Tetragonal LiSnH3 from first principles

This crystal was built from KSnO3 (P4mm; itself made from KTiO3 by substitution) by replacing K by Li, then replacing O by H.

VASP relaxed the cell in PBEsol, with PBE PAW potentials (H, Li_sv, Sn_d), a 520 eV cutoff, Gaussian smearing of 0.1 eV. That geometry also served for PBE (GPAW). A copy was also relaxed with the machine-learned potential MACE-MPA-0.

Computing times, on virtual CPUs of a shared server
Method | k-points | Work | Runs | Total CPU time
PBE (GPAW) | 7×7×7 or 9×9×9 | 4 cells of 5 atoms, fixed geometry | 4 | 12 min
MACE-MPA-0 | n/a | 4 cells of 5 atoms, relaxed, some with phonons | 71 | 0.5 min
This crystal was computed as one of a series. A total includes any relaxation, mostly from another method's geometry, and further runs for band edges, spin states, other properties or references, whose cells and meshes can differ.

An atom moved by 1.6 Å as the cell relaxed, so its bonds may not be those that it was built with. The cell's proportions changed by 24% as it relaxed. A machine-learned potential finds that this structure, once disturbed, distorts and gains at least 169 meV per atom.

The crystal is tetragonal, P4mm (No. 99), with a = 4.157 Å, c = 5.168 Å. Its sites are H 2c (0, 1/2, 0.645), 1a (0, 0, 0.375); Li 1b (1/2, 1/2, 0.505); Sn 1a (0, 0, 0.728). Li has 4 H at 2.20 Å; Sn has 5 H at 1.83 to 2.12 Å.

Method | Band gap (eV) | Formation energy (eV/atom) | Volume per atom (Å³)
PBEsol | 0.10 | 0.181 | 17.86
MACE-MPA-0 | n/a | 0.181 | 17.85
PBE | 0.23 | n/a | n/a

Local-orbital PBE in the program CP2K disagrees on the volume per atom, giving 21.79 Å³.

At 0 K, MACE-MPA-0 finds it unstable, with imaginary vibration at the zone centre (down to 551i cm⁻¹). In PBEsol it is unstable against its elements.